Relaxed structures: BaSrCa2Sb2O

Biaxial strain was applied to BaSrCa2Sb2O in the (001) plane. Positive strain is tensile. Indices refer to the conventional cell of the ordered crystal (I4mm). The atoms and the rest of the lattice relaxed, so that the only stress is the imposed one.

BaSrCa2Sb2O (I4mm), relaxed in rSCAN (VASP):
{"group": "I4mm", "cell": {"a": 4.846, "c": 17.467}, "sites": [["Ba", "2a", 0, 0, 0.999], ["Ca", "4b", 0, 0.5, 0.3272], ["O", "2a", 0, 0, 0.8193], ["Sb", "2a", 0, 0, 0.1986], ["Sb", "2a", 0, 0, 0.4571], ["Sr", "2a", 0, 0, 0.6697]]}

BaSrCa2Sb2O (I4mm), relaxed in PBEsol0 (our DFT code):
{"group": "I4mm", "cell": {"a": 4.789, "c": 17.257}, "sites": [["Ba", "2a", 0, 0, 0.9991], ["Ca", "4b", 0, 0.5, 0.3271], ["O", "2a", 0, 0, 0.8193], ["Sb", "2a", 0, 0, 0.1985], ["Sb", "2a", 0, 0, 0.4576], ["Sr", "2a", 0, 0, 0.6695]]}

BaSrCa2Sb2O (I4mm), -1.2% biaxial strain in the (001) plane, relaxed in HSE06 (our DFT code):
{"group": "I4mm", "cell": {"a": 4.779, "c": 17.641}, "sites": [["Ba", "2a", 0, 0, 0.0013], ["Ca", "4b", 0, 0.5, 0.3271], ["O", "2a", 0, 0, 0.8177], ["Sb", "2a", 0, 0, 0.1983], ["Sb", "2a", 0, 0, 0.4565], ["Sr", "2a", 0, 0, 0.6703]]}

BaSrCa2Sb2O (I4mm), -1.2% biaxial strain in the (001) plane, relaxed in PBEsol (our DFT code):
{"group": "I4mm", "cell": {"a": 4.73, "c": 17.391}, "sites": [["Ba", "2a", 0, 0, 0.0008], ["Ca", "4b", 0, 0.5, 0.3272], ["O", "2a", 0, 0, 0.8183], ["Sb", "2a", 0, 0, 0.1983], ["Sb", "2a", 0, 0, 0.457], ["Sr", "2a", 0, 0, 0.6694]]}

BaSrCa2Sb2O (I4mm), -1.2% biaxial strain in the (001) plane, relaxed in r2SCAN (our DFT code):
{"group": "I4mm", "cell": {"a": 4.784, "c": 17.621}, "sites": [["Ba", "2a", 0, 0, 0.0009], ["Ca", "4b", 0, 0.5, 0.3271], ["O", "2a", 0, 0, 0.8182], ["Sb", "2a", 0, 0, 0.1986], ["Sb", "2a", 0, 0, 0.4563], ["Sr", "2a", 0, 0, 0.67]]}

BaSrCa2Sb2O (I4mm), -1.2% biaxial strain in the (001) plane, relaxed in rSCAN (VASP):
{"group": "I4mm", "cell": {"a": 4.788, "c": 17.62}, "sites": [["Ba", "2a", 0, 0, 0.0005], ["Ca", "4b", 0, 0.5, 0.3272], ["O", "2a", 0, 0, 0.8184], ["Sb", "2a", 0, 0, 0.1984], ["Sb", "2a", 0, 0, 0.4564], ["Sr", "2a", 0, 0, 0.6701]]}

BaSrCa2Sb2O (I4mm), -1.2% biaxial strain in the (001) plane, relaxed in PBEsol0 (our DFT code):
{"group": "I4mm", "cell": {"a": 4.732, "c": 17.408}, "sites": [["Ba", "2a", 0, 0, 0.0007], ["Ca", "4b", 0, 0.5, 0.3271], ["O", "2a", 0, 0, 0.8183], ["Sb", "2a", 0, 0, 0.1983], ["Sb", "2a", 0, 0, 0.4569], ["Sr", "2a", 0, 0, 0.6698]]}

BaSrCa2Sb2O (I4mm), -2.4% biaxial strain in the (001) plane, relaxed in HSE06 (our DFT code):
{"group": "I4mm", "cell": {"a": 4.721, "c": 17.822}, "sites": [["Ba", "2a", 0, 0, 0.003], ["Ca", "4b", 0, 0.5, 0.327], ["O", "2a", 0, 0, 0.8166], ["Sb", "2a", 0, 0, 0.1981], ["Sb", "2a", 0, 0, 0.4555], ["Sr", "2a", 0, 0, 0.6709]]}

BaSrCa2Sb2O (I4mm), -2.4% biaxial strain in the (001) plane, relaxed in PBEsol (our DFT code):
{"group": "I4mm", "cell": {"a": 4.673, "c": 17.563}, "sites": [["Ba", "2a", 0, 0, 0.0027], ["Ca", "4b", 0, 0.5, 0.3272], ["O", "2a", 0, 0, 0.817], ["Sb", "2a", 0, 0, 0.1982], ["Sb", "2a", 0, 0, 0.4561], ["Sr", "2a", 0, 0, 0.6698]]}

BaSrCa2Sb2O (I4mm), -2.4% biaxial strain in the (001) plane, relaxed in r2SCAN (our DFT code):
{"group": "I4mm", "cell": {"a": 4.726, "c": 17.799}, "sites": [["Ba", "2a", 0, 0, 0.0027], ["Ca", "4b", 0, 0.5, 0.3271], ["O", "2a", 0, 0, 0.817], ["Sb", "2a", 0, 0, 0.1984], ["Sb", "2a", 0, 0, 0.4553], ["Sr", "2a", 0, 0, 0.6706]]}

BaSrCa2Sb2O (I4mm), -2.4% biaxial strain in the (001) plane, relaxed in rSCAN (VASP):
{"group": "I4mm", "cell": {"a": 4.73, "c": 17.804}, "sites": [["Ba", "2a", 0, 0, 0.0024], ["Ca", "4b", 0, 0.5, 0.3271], ["O", "2a", 0, 0, 0.8171], ["Sb", "2a", 0, 0, 0.1983], ["Sb", "2a", 0, 0, 0.4554], ["Sr", "2a", 0, 0, 0.6707]]}

BaSrCa2Sb2O (I4mm), -2.4% biaxial strain in the (001) plane, relaxed in PBEsol0 (our DFT code):
{"group": "I4mm", "cell": {"a": 4.675, "c": 17.581}, "sites": [["Ba", "2a", 0, 0, 0.0025], ["Ca", "4b", 0, 0.5, 0.3271], ["O", "2a", 0, 0, 0.8171], ["Sb", "2a", 0, 0, 0.1981], ["Sb", "2a", 0, 0, 0.4559], ["Sr", "2a", 0, 0, 0.6702]]}

BaSrCa2Sb2O (I4mm), -3.6% biaxial strain in the (001) plane, relaxed in HSE06 (our DFT code):
{"group": "I4mm", "cell": {"a": 4.663, "c": 18.027}, "sites": [["Ba", "2a", 0, 0, 0.005], ["Ca", "4b", 0, 0.5, 0.327], ["O", "2a", 0, 0, 0.8153], ["Sb", "2a", 0, 0, 0.198], ["Sb", "2a", 0, 0, 0.4543], ["Sr", "2a", 0, 0, 0.6717]]}

BaSrCa2Sb2O (I4mm), -3.6% biaxial strain in the (001) plane, relaxed in PBEsol (our DFT code):
{"group": "I4mm", "cell": {"a": 4.615, "c": 17.759}, "sites": [["Ba", "2a", 0, 0, 0.0048], ["Ca", "4b", 0, 0.5, 0.3272], ["O", "2a", 0, 0, 0.8155], ["Sb", "2a", 0, 0, 0.1982], ["Sb", "2a", 0, 0, 0.4549], ["Sr", "2a", 0, 0, 0.6705]]}

BaSrCa2Sb2O (I4mm), -3.6% biaxial strain in the (001) plane, relaxed in r2SCAN (our DFT code):
{"group": "I4mm", "cell": {"a": 4.668, "c": 18.003}, "sites": [["Ba", "2a", 0, 0, 0.0047], ["Ca", "4b", 0, 0.5, 0.3271], ["O", "2a", 0, 0, 0.8156], ["Sb", "2a", 0, 0, 0.1983], ["Sb", "2a", 0, 0, 0.454], ["Sr", "2a", 0, 0, 0.6714]]}

BaSrCa2Sb2O (I4mm), -3.6% biaxial strain in the (001) plane, relaxed in rSCAN (VASP):
{"group": "I4mm", "cell": {"a": 4.672, "c": 18.012}, "sites": [["Ba", "2a", 0, 0, 0.0046], ["Ca", "4b", 0, 0.5, 0.327], ["O", "2a", 0, 0, 0.8156], ["Sb", "2a", 0, 0, 0.1982], ["Sb", "2a", 0, 0, 0.4542], ["Sr", "2a", 0, 0, 0.6715]]}

BaSrCa2Sb2O (I4mm), -3.6% biaxial strain in the (001) plane, relaxed in PBEsol0 (our DFT code):
{"group": "I4mm", "cell": {"a": 4.617, "c": 17.781}, "sites": [["Ba", "2a", 0, 0, 0.0046], ["Ca", "4b", 0, 0.5, 0.3271], ["O", "2a", 0, 0, 0.8157], ["Sb", "2a", 0, 0, 0.1981], ["Sb", "2a", 0, 0, 0.4548], ["Sr", "2a", 0, 0, 0.671]]}

BaSrCa2Sb2O (I4mm), -3.6% biaxial strain in the (001) plane, other dimensions held, relaxed in HSE06 (our DFT code):
{"group": "I4mm", "cell": {"a": 4.663, "c": 17.481}, "sites": [["Ba", "2a", 0, 0, 0.0029], ["Ca", "4b", 0, 0.5, 0.3273], ["O", "2a", 0, 0, 0.8179], ["Sb", "2a", 0, 0, 0.1978], ["Sb", "2a", 0, 0, 0.4572], ["Sr", "2a", 0, 0, 0.668]]}

BaSrCa2Sb2O (I4mm), -3.6% biaxial strain in the (001) plane, other dimensions held, relaxed in PBEsol (our DFT code):
{"group": "I4mm", "cell": {"a": 4.615, "c": 17.24}, "sites": [["Ba", "2a", 0, 0, 0.0027], ["Ca", "4b", 0, 0.5, 0.3274], ["O", "2a", 0, 0, 0.818], ["Sb", "2a", 0, 0, 0.1979], ["Sb", "2a", 0, 0, 0.4575], ["Sr", "2a", 0, 0, 0.6672]]}

BaSrCa2Sb2O (I4mm), -3.6% biaxial strain in the (001) plane, other dimensions held, relaxed in r2SCAN (our DFT code):
{"group": "I4mm", "cell": {"a": 4.668, "c": 17.466}, "sites": [["Ba", "2a", 0, 0, 0.0026], ["Ca", "4b", 0, 0.5, 0.3273], ["O", "2a", 0, 0, 0.8181], ["Sb", "2a", 0, 0, 0.1981], ["Sb", "2a", 0, 0, 0.4569], ["Sr", "2a", 0, 0, 0.6678]]}

BaSrCa2Sb2O (I4mm), -3.6% biaxial strain in the (001) plane, other dimensions held, relaxed in rSCAN (VASP):
{"group": "I4mm", "cell": {"a": 4.672, "c": 17.467}, "sites": [["Ba", "2a", 0, 0, 0.0024], ["Ca", "4b", 0, 0.5, 0.3273], ["O", "2a", 0, 0, 0.8182], ["Sb", "2a", 0, 0, 0.1979], ["Sb", "2a", 0, 0, 0.4571], ["Sr", "2a", 0, 0, 0.6679]]}

BaSrCa2Sb2O (I4mm), -3.6% biaxial strain in the (001) plane, other dimensions held, relaxed in PBEsol0 (our DFT code):
{"group": "I4mm", "cell": {"a": 4.617, "c": 17.257}, "sites": [["Ba", "2a", 0, 0, 0.0025], ["Ca", "4b", 0, 0.5, 0.3273], ["O", "2a", 0, 0, 0.8182], ["Sb", "2a", 0, 0, 0.1978], ["Sb", "2a", 0, 0, 0.4575], ["Sr", "2a", 0, 0, 0.6676]]}
